Relaxed structures: TiVGe2Si2

In TiVGe2Si2, a fraction x of the V atoms was replaced by Hf. Every composition used one cell of 12 atoms with 2 of these sites, and the atoms and the lattice relaxed.

TiVGe2Si2 (F222), relaxed in PBE (GPAW):
{"group": "F222", "cell": {"a": 4.829, "b": 8.351, "c": 8.622}, "sites": [["Ge", "8i", 0.25, 0.0867, 0.25], ["Si", "8f", 0, 0.1651, 0], ["Ti", "4d", 0.25, 0.25, 0.75], ["V", "4b", 0, 0, 0.5]]}

Ti2HfVGe4Si4 (C222), relaxed in PBE (GPAW):
{"group": "C222", "cell": {"a": 8.492, "b": 8.762, "c": 4.944}, "sites": [["Ge", "8l", 0.0868, 0.257, 0.2427], ["Hf", "2d", 0, 0, 0.5], ["Si", "4e", 0.175, 0, 0], ["Si", "4f", 0.1593, 0.5, 0.5], ["Ti", "4k", 0.25, 0.25, 0.7474], ["V", "2b", 0, 0.5, 0]]}

Ti2HfVGe4Si4 (C222), relaxed in r2SCAN (VASP):
{"group": "C222", "cell": {"a": 8.449, "b": 8.695, "c": 4.91}, "sites": [["Ge", "8l", 0.0871, 0.2569, 0.2426], ["Hf", "2d", 0, 0, 0.5], ["Si", "4e", 0.1752, 0, 0], ["Si", "4f", 0.1584, 0.5, 0.5], ["Ti", "4k", 0.25, 0.25, 0.7475], ["V", "2b", 0, 0.5, 0]]}

TiHfGe2Si2 (F222), relaxed in PBEsol (Quantum ESPRESSO):
{"group": "F222", "cell": {"a": 4.979, "b": 8.533, "c": 8.83}, "sites": [["Ge", "8i", 0.25, 0.0894, 0.25], ["Hf", "4b", 0, 0, 0.5], ["Si", "8f", 0, 0.163, 0], ["Ti", "4d", 0.25, 0.25, 0.75]]}
